Relaxed structures: Cd6SSe5

The amount of Cl in Cd6SSe5 was varied, by putting it in place of one Se atom (site 2 of 5) in cells of 24 and 12 atoms. In each cell the atoms and the lattice relaxed.

Cd6SSe5 (Cm), relaxed in PBEsol (VASP):
{"group": "Cm", "cell": {"a": 22.222, "b": 4.278, "c": 6.979, "beta": 90.02}, "sites": [["Cd", "2a", 0.0595, 0.5, 0.0032], ["Cd", "2a", 0.1108, 0, 0.4844], ["Cd", "2a", 0.2183, 0, 0.0039], ["Cd", "2a", 0.2772, 0.5, 0.5022], ["Cd", "2a", 0.3889, 0.5, 0.0036], ["Cd", "2a", 0.4452, 0, 0.5025], ["S", "2a", 0.1103, 0, 0.1209], ["Se", "2a", 0.0572, 0.5, 0.6237], ["Se", "2a", 0.2207, 0, 0.6255], ["Se", "2a", 0.2764, 0.5, 0.1244], ["Se", "2a", 0.3887, 0.5, 0.626], ["Se", "2a", 0.4467, 0, 0.1247]]}

Cl substituting for Se (site 2 of 5) in Cd6SSe5 (Cm), 10% Cl, relaxed in r2SCAN (VASP):
24
Lattice="-0.0043 4.334 7.0843 0.0031 4.3334 -7.0839 -11.2488 -2.1653 0.0058" pbc="T T T"
S -8.768 2.172 -6.211
Cd -8.723 2.166 -3.652
Cd -1.154 2.055 -3.583
Cd -5.145 4.331 -3.531
Cl -2.494 4.332 -2.664
Se -9.951 0.023 -2.639
Se -6.254 2.135 -2.628
Se -9.947 4.315 -2.639
Cd -9.892 0.008 0.045
Cd -2.534 0.002 0.013
Cd -6.37 2.14 0.047
Cd -9.884 4.333 0.044
Cd -6.357 6.533 0.038
Cd -2.509 4.336 0.145
Se -5.059 4.335 0.813
Se -5.029 0.004 0.917
S -8.779 2.168 0.902
Se -1.208 2.15 0.857
Se -1.204 6.521 0.852
Cd -8.751 2.171 3.474
Cd -1.157 2.272 3.507
Cd -5.029 4.331 3.47
Se -2.538 4.331 4.428
Se -6.262 2.194 4.451

Cl substituting for Se (site 2 of 5) in Cd6SSe5 (Cm), 10% Cl, relaxed in PBEsol (VASP):
24
Lattice="-0.0057 4.297 7.0283 0.0031 4.2966 -7.028 -11.149 -2.1451 0.007" pbc="T T T"
S -8.694 2.157 -6.164
Cd -1.145 2.04 -3.552
Cd -8.642 2.151 -3.628
Cd -5.092 4.296 -3.495
Se -9.857 0.025 -2.618
Se -6.197 2.114 -2.603
Se -9.857 4.277 -2.617
Cl -2.468 4.296 -2.641
Cd -9.804 0.011 0.042
Cd -2.513 0.002 0.017
Cd -6.318 2.12 0.049
Cd -9.797 4.297 0.044
Cd -6.305 6.481 0.039
Cd -2.487 4.299 0.138
Se -5.018 4.299 0.803
Se -1.192 6.467 0.846
Se -4.987 0.005 0.915
Se -1.195 2.132 0.851
S -8.705 2.152 0.895
Cd -8.676 2.152 3.443
Cd -4.984 4.293 3.437
Cd -1.151 2.251 3.482
Se -6.209 2.179 4.419
Se -2.519 4.294 4.399

Cl substituting for Se (site 2 of 5) in Cd6SSe5 (Cm), 10% Cl, relaxed in optB88-vdW (CP2K):
24
Lattice="-0.0046 4.3798 7.1814 0.0033 4.3792 -7.181 -11.3709 -2.188 0.0063" pbc="T T T"
S -8.863 2.197 -6.302
Cd -8.814 2.192 -3.717
Cd -1.17 2.078 -3.631
Cd -5.202 4.377 -3.564
Se -10.058 0.03 -2.674
Se -6.323 2.149 -2.659
Se -10.054 4.358 -2.675
Cl -2.516 4.377 -2.699
Cd -9.997 0.012 0.04
Cd -2.57 0.001 0.022
Cd -6.445 2.157 0.049
Cd -9.986 4.378 0.039
Cd -6.426 6.606 0.036
Cd -2.527 4.379 0.138
Se -5.111 4.379 0.814
Se -5.089 0.004 0.946
S -8.877 2.192 0.917
Se -1.216 2.169 0.875
Se -1.212 6.59 0.868
Cd -8.854 2.196 3.517
Cd -5.077 4.375 3.501
Cd -1.173 2.295 3.559
Se -6.335 2.226 4.514
Se -2.569 4.377 4.5

Cl substituting for Se (site 2 of 5) in Cd6SSe5 (Cm), 20% Cl, relaxed in r2SCAN (VASP):
12
Lattice="0 4.3844 -0.0001 -0.0014 0 7.0407 11.301 -2.1922 -0.0022" pbc="T T T"
Cd 4.905 -0.001 0.061
Cd 1.393 2.192 0.06
Cd 8.788 2.191 0.115
Se 10.092 -0.001 0.794
Se 6.238 2.192 0.821
S 2.492 0 0.883
Cd 2.533 0.001 3.454
Cd 10.154 0 3.491
Cd 6.125 2.193 3.457
Se 5.042 0 4.42
Se 1.347 2.193 4.415
Cl 8.693 2.193 4.381

Cl substituting for Se (site 2 of 5) in Cd6SSe5 (Cm), 20% Cl, relaxed in PBEsol (VASP):
12
Lattice="-0.0001 4.3498 0.0001 0.0007 0.0002 6.9789 11.1995 -2.1752 0.0011" pbc="T T T"
Cd 4.855 0.001 0.065
Cd 1.378 2.175 0.064
Cd 8.704 2.176 0.113
Se 10 0.001 0.793
Se 6.175 2.176 0.812
S 2.462 0 0.876
Cd 2.512 0 3.422
Cd 6.082 2.174 3.432
Cd 10.063 -0.001 3.462
Cl 8.639 2.174 4.339
Se 4.996 0 4.385
Se 1.333 2.174 4.378
